Relaxed structures: Cu3VS3Se

A uniaxial stress strained Cu3VS3Se along [11-20]. Positive strain is tensile. Indices refer to the conventional cell of the ordered crystal (R3m). On the cubic axes of the simpler crystal in which S and Se aren't told apart, [11-20] is of the type <110>. The atoms and the rest of the lattice relaxed, so that the only stress is the imposed one.

Cu3VS3Se (R3m), relaxed in AM05+U (VASP):
{"group": "R3m", "cell": {"a": 7.758, "c": 9.205}, "sites": [["Cu", "9b", 0.1696, 0.3392, 0.6659], ["S", "9b", 0.026, 0.513, 0.578], ["Se", "3a", 0, 0, 0.5773], ["V", "3a", 0, 0, 0.83]]}

Cu3VS3Se (R3m), relaxed in vdW-DF3-opt2 (Quantum ESPRESSO):
{"group": "R3m", "cell": {"a": 7.679, "c": 9.147}, "sites": [["Cu", "9b", 0.1692, 0.3385, 0.6659], ["S", "9b", 0.0191, 0.5095, 0.5797], ["Se", "3a", 0, 0, 0.5718], ["V", "3a", 0, 0, 0.8301]]}

Cu3VS3Se (R3m), relaxed in B3LYP (our DFT code):
{"group": "R3m", "cell": {"a": 8.04, "c": 9.523}, "sites": [["Cu", "9b", 0.1692, 0.3385, 0.6657], ["S", "9b", 0.0362, 0.5181, 0.5753], ["Se", "3a", 0, 0, 0.5852], ["V", "3a", 0, 0, 0.8306]]}

Cu3VS3Se (R3m), relaxed in WC (SIESTA):
{"group": "R3m", "cell": {"a": 7.732, "c": 9.152}, "sites": [["Cu", "9b", 0.1698, 0.3396, 0.6662], ["S", "9b", 0.0215, 0.5108, 0.5798], ["Se", "3a", 0, 0, 0.5708], ["V", "3a", 0, 0, 0.83]]}

Cu3VS3Se (R3m), -0.75% uniaxial strain along [11-20], relaxed in r2SCAN (our DFT code):
{"group": "Cm", "cell": {"a": 7.627, "b": 7.69, "c": 5.433, "beta": 91.53}, "sites": [["Cu", "2a", 0.3354, 0.5, 0.3265], ["Cu", "4b", 0.0812, 0.2459, 0.8366], ["S", "2a", 0.0651, 0, 0.6019], ["S", "4b", 0.3342, 0.2667, 0.0658], ["Se", "2a", 0.0774, 0.5, 0.5758], ["V", "2a", 0.3302, 0.5, 0.8297]]}

Cu3VS3Se (R3m), -0.75% uniaxial strain along [11-20], relaxed in PBEsol (our DFT code):
{"group": "Cm", "cell": {"a": 7.534, "b": 7.604, "c": 5.369, "beta": 91.64}, "sites": [["Cu", "2a", 0.3352, 0.5, 0.3267], ["Cu", "4b", 0.0811, 0.2461, 0.8365], ["S", "2a", 0.0678, 0, 0.6], ["S", "4b", 0.3346, 0.2643, 0.0685], ["Se", "2a", 0.0742, 0.5, 0.5724], ["V", "2a", 0.3301, 0.5, 0.8297]]}

Cu3VS3Se (R3m), -0.75% uniaxial strain along [11-20], relaxed in AM05+U (VASP):
{"group": "Cm", "cell": {"a": 7.623, "b": 7.7, "c": 5.433, "beta": 91.7}, "sites": [["Cu", "2a", 0.3355, 0.5, 0.3261], ["Cu", "4b", 0.081, 0.2456, 0.8368], ["S", "2a", 0.064, 0, 0.6034], ["S", "4b", 0.3345, 0.2679, 0.0647], ["Se", "2a", 0.0783, 0.5, 0.5767], ["V", "2a", 0.3299, 0.5, 0.8295]]}

Cu3VS3Se (R3m), -0.75% uniaxial strain along [11-20], relaxed in vdW-DF3-opt2 (Quantum ESPRESSO):
{"group": "Cm", "cell": {"a": 7.563, "b": 7.622, "c": 5.386, "beta": 91.49}, "sites": [["Cu", "2a", 0.3352, 0.5, 0.327], ["Cu", "4b", 0.0813, 0.2462, 0.8366], ["S", "2a", 0.0692, 0, 0.5982], ["S", "4b", 0.3344, 0.2627, 0.0699], ["Se", "2a", 0.0728, 0.5, 0.5711], ["V", "2a", 0.3301, 0.5, 0.8296]]}

Cu3VS3Se (R3m), -0.75% uniaxial strain along [11-20], relaxed in r2SCAN+SOC (our DFT code):
{"group": "Cm", "cell": {"a": 7.627, "b": 7.689, "c": 5.433, "beta": 91.53}, "sites": [["Cu", "2a", 0.3354, 0.5, 0.3265], ["Cu", "4b", 0.0812, 0.2459, 0.8367], ["S", "2a", 0.0651, 0, 0.6019], ["S", "4b", 0.3342, 0.2666, 0.0658], ["Se", "2a", 0.0774, 0.5, 0.5758], ["V", "2a", 0.3302, 0.5, 0.8297]]}

Cu3VS3Se (R3m), -0.75% uniaxial strain along [11-20], relaxed in HSE06 (our DFT code):
{"group": "Cm", "cell": {"a": 7.733, "b": 7.809, "c": 5.511, "beta": 91.69}, "sites": [["Cu", "2a", 0.3348, 0.5, 0.3268], ["Cu", "4b", 0.081, 0.2464, 0.8361], ["S", "2a", 0.0593, 0, 0.6079], ["S", "4b", 0.3344, 0.2725, 0.0601], ["Se", "2a", 0.0833, 0.5, 0.5816], ["V", "2a", 0.3306, 0.5, 0.8302]]}

Cu3VS3Se (R3m), -0.75% uniaxial strain along [11-20], relaxed in B3LYP (our DFT code):
{"group": "Cm", "cell": {"a": 7.89, "b": 7.979, "c": 5.628, "beta": 91.79}, "sites": [["Cu", "2a", 0.335, 0.5, 0.3268], ["Cu", "4b", 0.0811, 0.2462, 0.836], ["S", "2a", 0.0563, 0, 0.611], ["S", "4b", 0.3343, 0.2756, 0.057], ["Se", "2a", 0.0862, 0.5, 0.5846], ["V", "2a", 0.3306, 0.5, 0.8303]]}

Cu3VS3Se (R3m), -0.75% uniaxial strain along [11-20], relaxed in WC (SIESTA):
{"group": "Cm", "cell": {"a": 7.588, "b": 7.672, "c": 5.41, "beta": 91.85}, "sites": [["Cu", "2a", 0.336, 0.5, 0.3259], ["Cu", "4b", 0.0813, 0.2454, 0.8376], ["S", "2a", 0.068, 0, 0.6008], ["S", "4b", 0.3352, 0.2645, 0.0688], ["Se", "2a", 0.0719, 0.5, 0.5699], ["V", "2a", 0.3299, 0.5, 0.8294]]}

Cu3VS3Se (R3m), +0.75% uniaxial strain along [11-20], relaxed in r2SCAN (our DFT code):
{"group": "Cm", "cell": {"a": 7.58, "b": 7.806, "c": 5.423, "beta": 91.55}, "sites": [["Cu", "2a", 0.3353, 0.5, 0.3275], ["Cu", "4b", 0.0812, 0.2457, 0.8341], ["S", "2a", 0.0669, 0, 0.603], ["S", "4b", 0.3343, 0.2698, 0.0662], ["Se", "2a", 0.0755, 0.5, 0.5771], ["V", "2a", 0.3302, 0.5, 0.8306]]}

Cu3VS3Se (R3m), +0.75% uniaxial strain along [11-20], relaxed in PBEsol (our DFT code):
{"group": "Cm", "cell": {"a": 7.485, "b": 7.719, "c": 5.359, "beta": 91.65}, "sites": [["Cu", "2a", 0.3351, 0.5, 0.3276], ["Cu", "4b", 0.0811, 0.2459, 0.8338], ["S", "2a", 0.0697, 0, 0.6012], ["S", "4b", 0.3347, 0.2675, 0.069], ["Se", "2a", 0.0721, 0.5, 0.5738], ["V", "2a", 0.3302, 0.5, 0.8306]]}

Cu3VS3Se (R3m), +0.75% uniaxial strain along [11-20], relaxed in AM05+U (VASP):
{"group": "Cm", "cell": {"a": 7.572, "b": 7.816, "c": 5.425, "beta": 91.71}, "sites": [["Cu", "2a", 0.3355, 0.5, 0.327], ["Cu", "4b", 0.081, 0.2455, 0.8342], ["S", "2a", 0.066, 0, 0.6045], ["S", "4b", 0.3345, 0.2711, 0.0652], ["Se", "2a", 0.0763, 0.5, 0.578], ["V", "2a", 0.33, 0.5, 0.8304]]}

Cu3VS3Se (R3m), +0.75% uniaxial strain along [11-20], relaxed in vdW-DF3-opt2 (Quantum ESPRESSO):
{"group": "Cm", "cell": {"a": 7.516, "b": 7.737, "c": 5.376, "beta": 91.52}, "sites": [["Cu", "2a", 0.3351, 0.5, 0.3279], ["Cu", "4b", 0.0813, 0.2461, 0.8338], ["S", "2a", 0.0711, 0, 0.5994], ["S", "4b", 0.3345, 0.2659, 0.0704], ["Se", "2a", 0.0708, 0.5, 0.5725], ["V", "2a", 0.3301, 0.5, 0.8306]]}

Cu3VS3Se (R3m), +0.75% uniaxial strain along [11-20], relaxed in r2SCAN+SOC (our DFT code):
{"group": "Cm", "cell": {"a": 7.58, "b": 7.806, "c": 5.422, "beta": 91.55}, "sites": [["Cu", "2a", 0.3353, 0.5, 0.3274], ["Cu", "4b", 0.0812, 0.2457, 0.8341], ["S", "2a", 0.0669, 0, 0.603], ["S", "4b", 0.3343, 0.2698, 0.0662], ["Se", "2a", 0.0755, 0.5, 0.577], ["V", "2a", 0.3302, 0.5, 0.8306]]}

Cu3VS3Se (R3m), +0.75% uniaxial strain along [11-20], relaxed in HSE06 (our DFT code):
{"group": "Cm", "cell": {"a": 7.682, "b": 7.927, "c": 5.502, "beta": 91.7}, "sites": [["Cu", "2a", 0.3347, 0.5, 0.3278], ["Cu", "4b", 0.081, 0.2462, 0.8335], ["S", "2a", 0.0613, 0, 0.609], ["S", "4b", 0.3344, 0.2756, 0.0606], ["Se", "2a", 0.0813, 0.5, 0.5829], ["V", "2a", 0.3307, 0.5, 0.8311]]}

Cu3VS3Se (R3m), +0.75% uniaxial strain along [11-20], relaxed in B3LYP (our DFT code):
{"group": "Cm", "cell": {"a": 7.842, "b": 8.1, "c": 5.619, "beta": 91.8}, "sites": [["Cu", "2a", 0.3349, 0.5, 0.3277], ["Cu", "4b", 0.0811, 0.2461, 0.8339], ["S", "2a", 0.0581, 0, 0.6119], ["S", "4b", 0.3344, 0.2787, 0.0574], ["Se", "2a", 0.0843, 0.5, 0.5858], ["V", "2a", 0.3306, 0.5, 0.8309]]}

Cu3VS3Se (R3m), +0.75% uniaxial strain along [11-20], relaxed in WC (SIESTA):
{"group": "Cm", "cell": {"a": 7.531, "b": 7.788, "c": 5.403, "beta": 91.83}, "sites": [["Cu", "2a", 0.336, 0.5, 0.3271], ["Cu", "4b", 0.0813, 0.2451, 0.8345], ["S", "2a", 0.0702, 0, 0.6019], ["S", "4b", 0.3352, 0.2678, 0.0694], ["Se", "2a", 0.0697, 0.5, 0.5717], ["V", "2a", 0.33, 0.5, 0.8305]]}

Cu3VS3Se (R3m), +1.5% uniaxial strain along [11-20], relaxed in r2SCAN (our DFT code):
{"group": "Cm", "cell": {"a": 7.557, "b": 7.864, "c": 5.417, "beta": 91.56}, "sites": [["Cu", "2a", 0.3352, 0.5, 0.3279], ["Cu", "4b", 0.0812, 0.2456, 0.8329], ["S", "2a", 0.0678, 0, 0.6035], ["S", "4b", 0.3343, 0.2713, 0.0664], ["Se", "2a", 0.0745, 0.5, 0.5777], ["V", "2a", 0.3303, 0.5, 0.831]]}

Cu3VS3Se (R3m), +1.5% uniaxial strain along [11-20], relaxed in PBEsol (our DFT code):
{"group": "Cm", "cell": {"a": 7.46, "b": 7.776, "c": 5.354, "beta": 91.66}, "sites": [["Cu", "2a", 0.335, 0.5, 0.3281], ["Cu", "4b", 0.0811, 0.2458, 0.8325], ["S", "2a", 0.0707, 0, 0.6017], ["S", "4b", 0.3347, 0.2691, 0.0692], ["Se", "2a", 0.0711, 0.5, 0.5745], ["V", "2a", 0.3302, 0.5, 0.831]]}

Cu3VS3Se (R3m), +1.5% uniaxial strain along [11-20], relaxed in AM05+U (VASP):
{"group": "Cm", "cell": {"a": 7.547, "b": 7.874, "c": 5.421, "beta": 91.71}, "sites": [["Cu", "2a", 0.3355, 0.5, 0.3275], ["Cu", "4b", 0.081, 0.2453, 0.833], ["S", "2a", 0.0669, 0, 0.605], ["S", "4b", 0.3345, 0.2726, 0.0655], ["Se", "2a", 0.0753, 0.5, 0.5786], ["V", "2a", 0.33, 0.5, 0.8308]]}

Cu3VS3Se (R3m), +1.5% uniaxial strain along [11-20], relaxed in vdW-DF3-opt2 (Quantum ESPRESSO):
{"group": "Cm", "cell": {"a": 7.492, "b": 7.795, "c": 5.37, "beta": 91.54}, "sites": [["Cu", "2a", 0.3351, 0.5, 0.3284], ["Cu", "4b", 0.0813, 0.246, 0.8325], ["S", "2a", 0.072, 0, 0.6], ["S", "4b", 0.3346, 0.2675, 0.0706], ["Se", "2a", 0.0698, 0.5, 0.5731], ["V", "2a", 0.3302, 0.5, 0.8311]]}

Cu3VS3Se (R3m), +1.5% uniaxial strain along [11-20], relaxed in r2SCAN+SOC (our DFT code):
{"group": "Cm", "cell": {"a": 7.557, "b": 7.864, "c": 5.417, "beta": 91.56}, "sites": [["Cu", "2a", 0.3353, 0.5, 0.3279], ["Cu", "4b", 0.0812, 0.2456, 0.8329], ["S", "2a", 0.0678, 0, 0.6035], ["S", "4b", 0.3343, 0.2713, 0.0664], ["Se", "2a", 0.0745, 0.5, 0.5776], ["V", "2a", 0.3302, 0.5, 0.831]]}

Cu3VS3Se (R3m), +1.5% uniaxial strain along [11-20], relaxed in HSE06 (our DFT code):
{"group": "Cm", "cell": {"a": 7.658, "b": 7.986, "c": 5.498, "beta": 91.7}, "sites": [["Cu", "2a", 0.3346, 0.5, 0.3283], ["Cu", "4b", 0.081, 0.2461, 0.8322], ["S", "2a", 0.0622, 0, 0.6095], ["S", "4b", 0.3344, 0.2772, 0.0608], ["Se", "2a", 0.0803, 0.5, 0.5835], ["V", "2a", 0.3307, 0.5, 0.8315]]}

Cu3VS3Se (R3m), +1.5% uniaxial strain along [11-20], relaxed in B3LYP (our DFT code):
{"group": "Cm", "cell": {"a": 7.819, "b": 8.16, "c": 5.614, "beta": 91.8}, "sites": [["Cu", "2a", 0.3348, 0.5, 0.3281], ["Cu", "4b", 0.0811, 0.246, 0.8329], ["S", "2a", 0.0589, 0, 0.6123], ["S", "4b", 0.3344, 0.2802, 0.0575], ["Se", "2a", 0.0834, 0.5, 0.5863], ["V", "2a", 0.3307, 0.5, 0.8312]]}

Cu3VS3Se (R3m), +1.5% uniaxial strain along [11-20], relaxed in WC (SIESTA):
{"group": "Cm", "cell": {"a": 7.505, "b": 7.846, "c": 5.398, "beta": 91.85}, "sites": [["Cu", "2a", 0.336, 0.5, 0.3276], ["Cu", "4b", 0.0812, 0.245, 0.833], ["S", "2a", 0.0712, 0, 0.6025], ["S", "4b", 0.3353, 0.2694, 0.0696], ["Se", "2a", 0.0686, 0.5, 0.5724], ["V", "2a", 0.33, 0.5, 0.831]]}

Cu3VS3Se (R3m), +1.5% uniaxial strain along [11-20], other dimensions held, relaxed in r2SCAN (our DFT code):
{"group": "Cm", "cell": {"a": 7.603, "b": 7.864, "c": 5.428, "beta": 91.54}, "sites": [["Cu", "2a", 0.3353, 0.5, 0.3275], ["Cu", "4b", 0.0812, 0.2456, 0.8337], ["S", "2a", 0.0664, 0, 0.6038], ["S", "4b", 0.3342, 0.2713, 0.0656], ["Se", "2a", 0.0761, 0.5, 0.5781], ["V", "2a", 0.3303, 0.5, 0.8308]]}

Cu3VS3Se (R3m), +1.5% uniaxial strain along [11-20], other dimensions held, relaxed in PBEsol (our DFT code):
{"group": "Cm", "cell": {"a": 7.509, "b": 7.776, "c": 5.364, "beta": 91.64}, "sites": [["Cu", "2a", 0.3351, 0.5, 0.3277], ["Cu", "4b", 0.0811, 0.2458, 0.8334], ["S", "2a", 0.0692, 0, 0.602], ["S", "4b", 0.3346, 0.269, 0.0683], ["Se", "2a", 0.0728, 0.5, 0.5749], ["V", "2a", 0.3302, 0.5, 0.8307]]}

Cu3VS3Se (R3m), +1.5% uniaxial strain along [11-20], other dimensions held, relaxed in AM05+U (VASP):
{"group": "Cm", "cell": {"a": 7.598, "b": 7.874, "c": 5.429, "beta": 91.71}, "sites": [["Cu", "2a", 0.3355, 0.5, 0.3272], ["Cu", "4b", 0.081, 0.2453, 0.8339], ["S", "2a", 0.0655, 0, 0.6052], ["S", "4b", 0.3344, 0.2725, 0.0646], ["Se", "2a", 0.077, 0.5, 0.5789], ["V", "2a", 0.33, 0.5, 0.8305]]}

Cu3VS3Se (R3m), +1.5% uniaxial strain along [11-20], other dimensions held, relaxed in vdW-DF3-opt2 (Quantum ESPRESSO):
{"group": "Cm", "cell": {"a": 7.539, "b": 7.795, "c": 5.381, "beta": 91.5}, "sites": [["Cu", "2a", 0.3352, 0.5, 0.3281], ["Cu", "4b", 0.0813, 0.2459, 0.8334], ["S", "2a", 0.0705, 0, 0.6002], ["S", "4b", 0.3344, 0.2674, 0.0697], ["Se", "2a", 0.0715, 0.5, 0.5736], ["V", "2a", 0.3301, 0.5, 0.8308]]}

Cu3VS3Se (R3m), +1.5% uniaxial strain along [11-20], other dimensions held, relaxed in r2SCAN+SOC (our DFT code):
{"group": "Cm", "cell": {"a": 7.603, "b": 7.864, "c": 5.427, "beta": 91.54}, "sites": [["Cu", "2a", 0.3354, 0.5, 0.3275], ["Cu", "4b", 0.0812, 0.2456, 0.8338], ["S", "2a", 0.0664, 0, 0.6038], ["S", "4b", 0.3342, 0.2712, 0.0656], ["Se", "2a", 0.0761, 0.5, 0.5781], ["V", "2a", 0.3302, 0.5, 0.8308]]}

Cu3VS3Se (R3m), +1.5% uniaxial strain along [11-20], other dimensions held, relaxed in HSE06 (our DFT code):
{"group": "Cm", "cell": {"a": 7.707, "b": 7.986, "c": 5.507, "beta": 91.69}, "sites": [["Cu", "2a", 0.3347, 0.5, 0.3279], ["Cu", "4b", 0.081, 0.246, 0.8331], ["S", "2a", 0.0608, 0, 0.6097], ["S", "4b", 0.3343, 0.2771, 0.06], ["Se", "2a", 0.0819, 0.5, 0.5839], ["V", "2a", 0.3307, 0.5, 0.8311]]}

Cu3VS3Se (R3m), +1.5% uniaxial strain along [11-20], other dimensions held, relaxed in B3LYP (our DFT code):
{"group": "Cm", "cell": {"a": 7.865, "b": 8.16, "c": 5.623, "beta": 91.79}, "sites": [["Cu", "2a", 0.3349, 0.5, 0.3278], ["Cu", "4b", 0.0811, 0.2459, 0.8336], ["S", "2a", 0.0576, 0, 0.6126], ["S", "4b", 0.3343, 0.2801, 0.0568], ["Se", "2a", 0.0849, 0.5, 0.5867], ["V", "2a", 0.3307, 0.5, 0.831]]}

Cu3VS3Se (R3m), +1.5% uniaxial strain along [11-20], other dimensions held, relaxed in WC (SIESTA):
{"group": "Cm", "cell": {"a": 7.559, "b": 7.846, "c": 5.406, "beta": 91.83}, "sites": [["Cu", "2a", 0.336, 0.5, 0.3271], ["Cu", "4b", 0.0812, 0.245, 0.8342], ["S", "2a", 0.0695, 0, 0.6028], ["S", "4b", 0.3351, 0.2692, 0.0686], ["Se", "2a", 0.0705, 0.5, 0.5727], ["V", "2a", 0.3301, 0.5, 0.8306]]}
